Relaxed structures: In2Al4P5Sb

One point defect at a time was put into In2Al4P5Sb: Al vacancy (site 4 of 4); P-on-In antisite (next to 4 P); Al interstitial. The perfect cell has 36 atoms. Its lattice was held, and the atoms relaxed.

A neutral Al vacancy (site 4 of 4) in In2Al4P5Sb (P3m1), 36-atom cell, spin-polarized, relaxed in r2SCAN:
{"group": "P31m", "cell": {"a": 7.02, "c": 19.897}, "sites": [["Al", "2b", "1/3", "2/3", 0.8224], ["Al", "3c", 0, 0.3334, 0.5135], ["Al", "3c", 0, 0.3337, 0.971], ["Al", "3c", 0, 0.6654, 0.6691], ["In", "1a", 0, 0, 0.3487], ["In", "2b", "1/3", "2/3", 0.3481], ["In", "3c", 0, 0.6673, 0.1733], ["P", "1a", 0, 0, 0.2205], ["P", "1a", 0, 0, 0.6999], ["P", "2b", "1/3", "2/3", 0.2197], ["P", "2b", "1/3", "2/3", 0.7029], ["P", "3c", 0, 0.3339, 0.3944], ["P", "3c", 0, 0.3465, 0.8558], ["P", "3c", 0, 0.6674, 0.5486], ["Sb", "3c", 0, 0.6686, 0.0315]]}

A neutral Al vacancy (site 4 of 4) in In2Al4P5Sb (P3m1), 36-atom cell, spin-polarized, relaxed in PBEsol (doubtful):
{"group": "P31m", "cell": {"a": 7.0, "c": 19.822}, "sites": [["Al", "2b", "1/3", "2/3", 0.8224], ["Al", "3c", 0, 0.3333, 0.968], ["Al", "3c", 0, 0.3335, 0.5149], ["Al", "3c", 0, 0.671, 0.6714], ["In", "1a", 0, 0, 0.349], ["In", "2b", "1/3", "2/3", 0.3483], ["In", "3c", 0, 0.667, 0.1728], ["P", "1a", 0, 0, 0.2201], ["P", "1a", 0, 0, 0.7088], ["P", "2b", "1/3", "2/3", 0.2195], ["P", "2b", "1/3", "2/3", 0.7024], ["P", "3c", 0, 0.3341, 0.3949], ["P", "3c", 0, 0.3386, 0.8525], ["P", "3c", 0, 0.6683, 0.5498], ["Sb", "3c", 0, 0.6692, 0.0305]]}

A neutral P-on-In antisite (next to 4 P) in In2Al4P5Sb (P3m1), 36-atom cell, relaxed in r2SCAN:
{"group": "P31m", "cell": {"a": 7.02, "c": 19.897}, "sites": [["Al", "1a", 0, 0, 0.822], ["Al", "2b", "1/3", "2/3", 0.8228], ["Al", "3c", 0, 0.3301, 0.5138], ["Al", "3c", 0, 0.3318, 0.9766], ["Al", "3c", 0, 0.6661, 0.6679], ["In", "2b", "1/3", "2/3", 0.3448], ["In", "3c", 0, 0.6715, 0.1703], ["P", "1a", 0, 0, 0.2169], ["P", "1a", 0, 0, 0.3539], ["P", "1a", 0, 0, 0.7027], ["P", "2b", "1/3", "2/3", 0.2175], ["P", "2b", "1/3", "2/3", 0.7034], ["P", "3c", 0, 0.3102, 0.3951], ["P", "3c", 0, 0.3327, 0.8575], ["P", "3c", 0, 0.6649, 0.5484], ["Sb", "3c", 0, 0.6645, 0.0295]]}

A neutral P-on-In antisite (next to 4 P) in In2Al4P5Sb (P3m1), 36-atom cell, relaxed in PBEsol:
{"group": "P31m", "cell": {"a": 7.0, "c": 19.822}, "sites": [["Al", "1a", 0, 0, 0.822], ["Al", "2b", "1/3", "2/3", 0.8228], ["Al", "3c", 0, 0.3296, 0.5129], ["Al", "3c", 0, 0.332, 0.977], ["Al", "3c", 0, 0.666, 0.6674], ["In", "2b", "1/3", "2/3", 0.3453], ["In", "3c", 0, 0.6719, 0.1715], ["P", "1a", 0, 0, 0.2209], ["P", "1a", 0, 0, 0.3514], ["P", "1a", 0, 0, 0.7023], ["P", "2b", "1/3", "2/3", 0.2178], ["P", "2b", "1/3", "2/3", 0.7031], ["P", "3c", 0, 0.3109, 0.3937], ["P", "3c", 0, 0.3327, 0.8575], ["P", "3c", 0, 0.6644, 0.5475], ["Sb", "3c", 0, 0.6651, 0.0308]]}

A neutral Al interstitial in In2Al4P5Sb (P3m1), 36-atom cell, spin-polarized, relaxed in r2SCAN:
{"group": "P31m", "cell": {"a": 7.02, "c": 19.897}, "sites": [["Al", "1a", 0, 0, 0.0784], ["Al", "1a", 0, 0, 0.8223], ["Al", "2b", "1/3", "2/3", 0.8245], ["Al", "3c", 0, 0.2471, 0.9717], ["Al", "3c", 0, 0.3307, 0.5163], ["Al", "3c", 0, 0.6662, 0.6698], ["In", "1a", 0, 0, 0.3452], ["In", "2b", "1/3", "2/3", 0.3571], ["In", "3c", 0, 0.6464, 0.1774], ["P", "1a", 0, 0, 0.2107], ["P", "1a", 0, 0, 0.7035], ["P", "2b", "1/3", "2/3", 0.2296], ["P", "2b", "1/3", "2/3", 0.7056], ["P", "3c", 0, 0.3275, 0.3982], ["P", "3c", 0, 0.333, 0.8575], ["P", "3c", 0, 0.6648, 0.5509], ["Sb", "3c", 0, 0.6157, 0.0344]]}

A neutral Al interstitial in In2Al4P5Sb (P3m1), 36-atom cell, spin-polarized, relaxed in PBEsol:
{"group": "P31m", "cell": {"a": 7.0, "c": 19.822}, "sites": [["Al", "1a", 0, 0, 0.0811], ["Al", "1a", 0, 0, 0.8219], ["Al", "2b", "1/3", "2/3", 0.8247], ["Al", "3c", 0, 0.2444, 0.9715], ["Al", "3c", 0, 0.3309, 0.5165], ["Al", "3c", 0, 0.666, 0.6698], ["In", "1a", 0, 0, 0.3464], ["In", "2b", "1/3", "2/3", 0.3566], ["In", "3c", 0, 0.6476, 0.1774], ["P", "1a", 0, 0, 0.2131], ["P", "1a", 0, 0, 0.7029], ["P", "2b", "1/3", "2/3", 0.2292], ["P", "2b", "1/3", "2/3", 0.7054], ["P", "3c", 0, 0.3281, 0.398], ["P", "3c", 0, 0.3329, 0.8572], ["P", "3c", 0, 0.6647, 0.5506], ["Sb", "3c", 0, 0.6112, 0.0341]]}
